Relaxed structures: Ni3Cu3Al2

In Ni3Cu3Al2, one Ni atom in 12 (site 2 of 3) was replaced by Pd or Au. All runs used one cell of 32 atoms, in which the atoms and the lattice relaxed.

Ni3Cu3Al2 (P-4m2), relaxed in PBEsol:
{"group": "P-4m2", "cell": {"a": 3.645, "c": 6.849}, "sites": [["Al", "2g", 0, 0.5, 0.2575], ["Cu", "1b", 0.5, 0.5, 0], ["Cu", "2g", 0, 0.5, 0.7474], ["Ni", "1a", 0, 0, 0], ["Ni", "1c", 0.5, 0.5, 0.5], ["Ni", "1d", 0, 0, 0.5]]}

Ni3Cu3Al2 (P-4m2), relaxed in r2SCAN:
{"group": "P-4m2", "cell": {"a": 3.666, "c": 6.811}, "sites": [["Al", "2g", 0, 0.5, 0.2579], ["Cu", "1b", 0.5, 0.5, 0], ["Cu", "2g", 0, 0.5, 0.7475], ["Ni", "1a", 0, 0, 0], ["Ni", "1c", 0.5, 0.5, 0.5], ["Ni", "1d", 0, 0, 0.5]]}

Pd substituting for Ni (site 2 of 3) in Ni3Cu3Al2 (P-4m2), 1 in 12, relaxed in PBEsol:
{"group": "I-4m2", "cell": {"a": 7.331, "c": 13.731}, "sites": [["Al", "8i", 0, 0.2486, 0.3782], ["Al", "8i", 0, 0.2552, 0.8773], ["Cu", "8h", 0.2497, 0.2503, 0.75], ["Cu", "8i", 0, 0.2489, 0.6243], ["Cu", "8i", 0, 0.2562, 0.126], ["Ni", "2b", 0, 0, 0.5], ["Ni", "2c", 0, 0.5, 0.25], ["Ni", "2d", 0, 0.5, 0.75], ["Ni", "4e", 0, 0, 0.2487], ["Ni", "4f", 0, 0.5, 0.5], ["Ni", "8g", 0.246, 0.246, 0.5], ["Pd", "2a", 0, 0, 0]]}

Pd substituting for Ni (site 2 of 3) in Ni3Cu3Al2 (P-4m2), 1 in 12, relaxed in r2SCAN:
{"group": "I-4m2", "cell": {"a": 7.379, "c": 13.644}, "sites": [["Al", "8i", 0, 0.2485, 0.3783], ["Al", "8i", 0, 0.2555, 0.8773], ["Cu", "8h", 0.2497, 0.2503, 0.75], ["Cu", "8i", 0, 0.2489, 0.6244], ["Cu", "8i", 0, 0.2564, 0.1262], ["Ni", "2b", 0, 0, 0.5], ["Ni", "2c", 0, 0.5, 0.25], ["Ni", "2d", 0, 0.5, 0.75], ["Ni", "4e", 0, 0, 0.2486], ["Ni", "4f", 0, 0.5, 0.5], ["Ni", "8g", 0.246, 0.246, 0.5], ["Pd", "2a", 0, 0, 0]]}

Au substituting for Ni (site 2 of 3) in Ni3Cu3Al2 (P-4m2), 1 in 12, relaxed in PBEsol:
{"group": "I-4m2", "cell": {"a": 7.308, "c": 13.918}, "sites": [["Al", "8i", 0, 0.2487, 0.3784], ["Al", "8i", 0, 0.2597, 0.8749], ["Au", "2a", 0, 0, 0], ["Cu", "8h", 0.2499, 0.2501, 0.75], ["Cu", "8i", 0, 0.2481, 0.6239], ["Cu", "8i", 0, 0.2571, 0.1275], ["Ni", "2b", 0, 0, 0.5], ["Ni", "2c", 0, 0.5, 0.25], ["Ni", "2d", 0, 0.5, 0.75], ["Ni", "4e", 0, 0, 0.2495], ["Ni", "4f", 0, 0.5, 0.0002], ["Ni", "8g", 0.246, 0.246, 0.5]]}

Au substituting for Ni (site 2 of 3) in Ni3Cu3Al2 (P-4m2), 1 in 12, relaxed in r2SCAN:
{"group": "I-4m2", "cell": {"a": 7.358, "c": 13.825}, "sites": [["Al", "8i", 0, 0.2487, 0.3785], ["Al", "8i", 0, 0.26, 0.875], ["Au", "2a", 0, 0, 0], ["Cu", "8h", 0.2499, 0.2501, 0.75], ["Cu", "8i", 0, 0.2481, 0.624], ["Cu", "8i", 0, 0.2574, 0.1277], ["Ni", "2b", 0, 0, 0.5], ["Ni", "2c", 0, 0.5, 0.25], ["Ni", "2d", 0, 0.5, 0.75], ["Ni", "4e", 0, 0, 0.2495], ["Ni", "4f", 0, 0.5, 0.0002], ["Ni", "8g", 0.2462, 0.2462, 0.5]]}
